CuNiAgIn (Pmm2)

This crystal was modelled from Au2AgIn (Pmmn) by making a 1 + 1 superlattice of Au and Cu (100) planes (on the ordered crystal's own axes), then replacing Au by Ni.

How was it computed?
Structure relaxed by PBEsol in the program VASP. Relaxed separately: the machine-learned potential SevenNet-0.

Computing times, on virtual CPUs of a shared Intel Xeon server
Method | k-points | One run
PBEsol (VASP) | 8×7×6 | 2.8 min on 2 CPUs
SevenNet-0 | n/a | under 1 s on 1 CPU
One run is the wall time to compute the 8-atom cell from scratch, at fixed geometry with those k-points, plus any analysis of its bands, orbitals and charges, which differs between methods.

In a related crystal, the refractive index at 589 nm still moved on a denser k-mesh. The properties listed below are for a state with no moment on Ni. Optical values are for the mean permittivity over polarisations, from direct transitions, broadened by 0.1 eV or more, and lack excitons, local fields and phonons. They have a k-mesh of their own (12×10×10), which can leave them a few per cent off. Free electrons have Gaussian fillings of 0.2 eV here, and an assumed damping of 0.1 eV. In tests on known metals, the reflectance of orange or red light was typically 5 points off, but up to 30 in coloured ones such as copper and gold. In tests on known crystals, the index and extinction at 193 nm were typically 0.1 off, and at times 0.6. The density of states is a broadened average over interpolated bands, and can be 20% or more from the value at the Fermi level itself.

Where are the atoms?
data_CuNiAgIn
_symmetry_space_group_name_H-M 'Pmm2'
_symmetry_Int_Tables_number 25
_cell_length_a 4.408
_cell_length_b 5.771
_cell_length_c 4.565
_cell_angle_alpha 90
_cell_angle_beta 90
_cell_angle_gamma 90
loop_
_atom_site_label
_atom_site_fract_x
_atom_site_fract_y
_atom_site_fract_z
Ag1 0.5 0.5 0.7015
Ag2 0 0 0.2998
In1 0.5 0 0.7016
In2 0 0.5 0.3036
Cu1 0.5 0.2501 0.1834
Ni1 0 0.2503 0.8134

What does the calculation predict?
Formation energy (eV/atom): PBEsol gives −0.006, SevenNet-0 gives 0.012
Volume per atom (Å³): PBEsol gives 14.52, SevenNet-0 gives 15.28
Reflectance at 589 nm (%): PBEsol gives 62.3
Refractive index at 589 nm: PBEsol gives 2.27
Extinction coefficient at 193 nm: PBEsol gives 1.85
Density of states at E_F (states/eV per atom): PBEsol gives 0.45

It has no band gap in PBEsol.

What is known of its stability?
At 0 K, SevenNet-0 finds almost no stiffness against one strain.